Relaxed structures: MoSi2

Films of MoSi2 with (001) faces were cut to different thicknesses. Each has the bulk's composition, and bare surfaces. The in-plane lattice was held at the bulk's, and all atoms relaxed.

The (001) surface of MoSi2 (I4/mmm), 3.9 Å film, relaxed in PBEsol (VASP):
3
Lattice="3.1918 0 0 0 3.1918 0 0 0 15.5813" pbc="T T F"
Si 0 0 6.574
Mo 1.596 1.596 7.791
Si 0 0 9.008

The (001) surface of MoSi2 (I4/mmm), 7.8 Å film, relaxed in PBEsol (VASP):
6
Lattice="3.1918 0 0 0 3.1918 0 0 0 19.4933" pbc="T T F"
Si 0 0 6.61
Mo 1.596 1.596 7.82
Si 0 0 9.117
Si 1.596 1.596 10.376
Mo 0 0 11.673
Si 1.596 1.596 12.884

The (001) surface of MoSi2 (I4/mmm), 11.7 Å film, relaxed in PBEsol (VASP):
9
Lattice="3.1918 0 0 0 3.1918 0 0 0 23.4053" pbc="T T F"
Si 0 0 6.602
Mo 1.596 1.596 7.814
Si 0 0 9.098
Si 1.596 1.596 10.399
Mo 0 0 11.703
Si 1.596 1.596 13.007
Si 0 0 14.307
Mo 1.596 1.596 15.591
Si 0 0 16.803

The (001) surface of MoSi2 (I4/mmm), 15.6 Å film, relaxed in PBEsol (VASP):
12
Lattice="3.1918 0 0 0 3.1918 0 0 0 27.3173" pbc="T T F"
Si 0 0 6.593
Mo 1.596 1.596 7.815
Si 0 0 9.093
Si 1.596 1.596 10.391
Mo 0 0 11.7
Si 1.596 1.596 12.987
Si 0 0 14.33
Mo 1.596 1.596 15.618
Si 0 0 16.927
Si 1.596 1.596 18.225
Mo 0 0 19.503
Si 1.596 1.596 20.724
